Crystal record: Nb2AgCu (P4mm)

Nb2AgCu was built from Ti2AgCu (P4mm; itself made from TiCu by substitution) by replacing Ti by Nb.

Method
The geometry is from PBEsol (VASP, 500 eV cutoff) under symmetry constraints. Values from the machine-learned potential PET-MAD-S 1.6 follow a separate relaxation.

Computing times, on virtual CPUs of a shared server
Method | k-points | One run
PBEsol (VASP) | 11×11×6 | 84 s on 1 CPU
revTPSS (VASP) | 11×11×6 | 5 min on 2 CPUs
PET-MAD-S 1.6 | n/a | under 1 s on 1 CPU
One run is the wall time to compute the 4-atom cell from scratch, at fixed geometry with those k-points, plus any analysis of its bands, orbitals and charges, which differs between methods.

A machine-learned potential finds that this structure, once disturbed, distorts and gains at least 25 meV per atom. The density of states is a broadened average over interpolated bands, and can be 20% or more from the value at the Fermi level itself. The Fermi velocity is from interpolated bands, which at times puts it 10 to 20% too low.

Structure
data_Nb2AgCu
_symmetry_space_group_name_H-M 'P4mm'
_symmetry_Int_Tables_number 99
_cell_length_a 3.325
_cell_length_b 3.325
_cell_length_c 5.842
_cell_angle_alpha 90
_cell_angle_beta 90
_cell_angle_gamma 90
loop_
_atom_site_label
_atom_site_fract_x
_atom_site_fract_y
_atom_site_fract_z
Nb1 0 0 0.3871
Nb2 0.5 0.5 0.631
Cu1 0 0 0.8769
Ag1 0.5 0.5 0.105

Stability
At 0 K, PBEsol finds no imaginary vibration at the zone centre. In PBEsol it is unstable against its elements.

Properties
Formation energy (eV/atom): PBEsol gives 0.212, PET-MAD-S 1.6 gives 0.162
Volume per atom (Å³): PBEsol gives 16.14, PET-MAD-S 1.6 gives 16.49
Bulk modulus (GPa): PET-MAD-S 1.6 gives 140
Density of states at E_F (states/eV per atom): PBEsol gives 0.87
Highest phonon at Γ (cm⁻¹): PBEsol gives 201, PET-MAD-S 1.6 gives 235
Mean Fermi velocity (10⁵ m/s): PBEsol gives 3.5

It has no band gap in PBEsol, and the states at the Fermi level are mainly Nb d.